Relaxed structures: Y2NCl3

A uniaxial stress strained Y2NCl3 along [010]. Positive strain is tensile. The atoms and the rest of the lattice relaxed, so that the only stress is the imposed one.

Y2NCl3 (C2/m), relaxed in r2SCAN (VASP):
{"group": "C2/m", "cell": {"a": 15.777, "b": 3.826, "c": 10.527, "beta": 120.17}, "sites": [["Cl", "4i", 0.0508, 0.5, 0.2461], ["Cl", "4i", 0.1635, 0, 0.0136], ["Cl", "4i", 0.2261, 0.5, 0.6147], ["N", "4i", 0.0761, 0, 0.6569], ["Y", "4i", 0.0875, 0, 0.4537], ["Y", "4i", 0.1366, 0.5, 0.7928]]}

Y2NCl3 (C2/m), relaxed in PBEsol (Quantum ESPRESSO):
{"group": "C2/m", "cell": {"a": 15.588, "b": 3.791, "c": 10.458, "beta": 120.36}, "sites": [["Cl", "4i", 0.0505, 0.5, 0.2472], ["Cl", "4i", 0.1623, 0, 0.0117], ["Cl", "4i", 0.2274, 0.5, 0.6161], ["N", "4i", 0.0767, 0, 0.6571], ["Y", "4i", 0.088, 0, 0.4541], ["Y", "4i", 0.1376, 0.5, 0.7928]]}

Y2NCl3 (C2/m), -1.2% uniaxial strain along [010], relaxed in r2SCAN (VASP):
{"group": "C2/m", "cell": {"a": 15.879, "b": 3.78, "c": 10.568, "beta": 120.33}, "sites": [["Cl", "4i", 0.0503, 0.5, 0.2458], ["Cl", "4i", 0.1637, 0, 0.0141], ["Cl", "4i", 0.226, 0.5, 0.6153], ["N", "4i", 0.0758, 0, 0.6565], ["Y", "4i", 0.0871, 0, 0.4541], ["Y", "4i", 0.1368, 0.5, 0.7933]]}

Y2NCl3 (C2/m), -1.2% uniaxial strain along [010], relaxed in PBEsol (Quantum ESPRESSO):
{"group": "C2/m", "cell": {"a": 15.676, "b": 3.745, "c": 10.495, "beta": 120.49}, "sites": [["Cl", "4i", 0.05, 0.5, 0.2467], ["Cl", "4i", 0.1625, 0, 0.0123], ["Cl", "4i", 0.2274, 0.5, 0.6167], ["N", "4i", 0.0764, 0, 0.6566], ["Y", "4i", 0.0877, 0, 0.4545], ["Y", "4i", 0.1378, 0.5, 0.7933]]}

Y2NCl3 (C2/m), +1.2% uniaxial strain along [010], relaxed in r2SCAN (VASP):
{"group": "C2/m", "cell": {"a": 15.687, "b": 3.871, "c": 10.49, "beta": 120.03}, "sites": [["Cl", "4i", 0.0511, 0.5, 0.2464], ["Cl", "4i", 0.1633, 0, 0.0131], ["Cl", "4i", 0.2261, 0.5, 0.614], ["N", "4i", 0.0765, 0, 0.6573], ["Y", "4i", 0.0879, 0, 0.4533], ["Y", "4i", 0.1364, 0.5, 0.7923]]}

Y2NCl3 (C2/m), +1.2% uniaxial strain along [010], relaxed in PBEsol (Quantum ESPRESSO):
{"group": "C2/m", "cell": {"a": 15.508, "b": 3.836, "c": 10.422, "beta": 120.26}, "sites": [["Cl", "4i", 0.0509, 0.5, 0.2477], ["Cl", "4i", 0.1622, 0, 0.0112], ["Cl", "4i", 0.2273, 0.5, 0.6154], ["N", "4i", 0.0771, 0, 0.6575], ["Y", "4i", 0.0883, 0, 0.4538], ["Y", "4i", 0.1374, 0.5, 0.7923]]}

Y2NCl3 (C2/m), +2.4% uniaxial strain along [010], relaxed in r2SCAN (VASP):
{"group": "C2/m", "cell": {"a": 15.6, "b": 3.917, "c": 10.455, "beta": 119.91}, "sites": [["Cl", "4i", 0.0515, 0.5, 0.2468], ["Cl", "4i", 0.1631, 0, 0.0126], ["Cl", "4i", 0.2261, 0.5, 0.6134], ["N", "4i", 0.0768, 0, 0.6576], ["Y", "4i", 0.0882, 0, 0.453], ["Y", "4i", 0.1364, 0.5, 0.7918]]}

Y2NCl3 (C2/m), +2.4% uniaxial strain along [010], relaxed in PBEsol (Quantum ESPRESSO):
{"group": "C2/m", "cell": {"a": 15.422, "b": 3.882, "c": 10.387, "beta": 120.14}, "sites": [["Cl", "4i", 0.0513, 0.5, 0.2482], ["Cl", "4i", 0.1621, 0, 0.0106], ["Cl", "4i", 0.2273, 0.5, 0.6147], ["N", "4i", 0.0774, 0, 0.6579], ["Y", "4i", 0.0887, 0, 0.4535], ["Y", "4i", 0.1373, 0.5, 0.7918]]}

Y2NCl3 (C2/m), +2.4% uniaxial strain along [010], other dimensions held, relaxed in r2SCAN (VASP):
{"group": "C2/m", "cell": {"a": 15.777, "b": 3.917, "c": 10.529, "beta": 120.18}, "sites": [["Cl", "4i", 0.0505, 0.5, 0.2485], ["Cl", "4i", 0.1643, 0, 0.0121], ["Cl", "4i", 0.2246, 0.5, 0.6131], ["N", "4i", 0.0766, 0, 0.6573], ["Y", "4i", 0.0872, 0, 0.4537], ["Y", "4i", 0.1363, 0.5, 0.7913]]}

Y2NCl3 (C2/m), +2.4% uniaxial strain along [010], other dimensions held, relaxed in PBEsol (Quantum ESPRESSO):
{"group": "C2/m", "cell": {"a": 15.589, "b": 3.882, "c": 10.458, "beta": 120.36}, "sites": [["Cl", "4i", 0.0503, 0.5, 0.2498], ["Cl", "4i", 0.1632, 0, 0.0101], ["Cl", "4i", 0.2257, 0.5, 0.6143], ["N", "4i", 0.0771, 0, 0.6576], ["Y", "4i", 0.0877, 0, 0.4541], ["Y", "4i", 0.1371, 0.5, 0.7912]]}
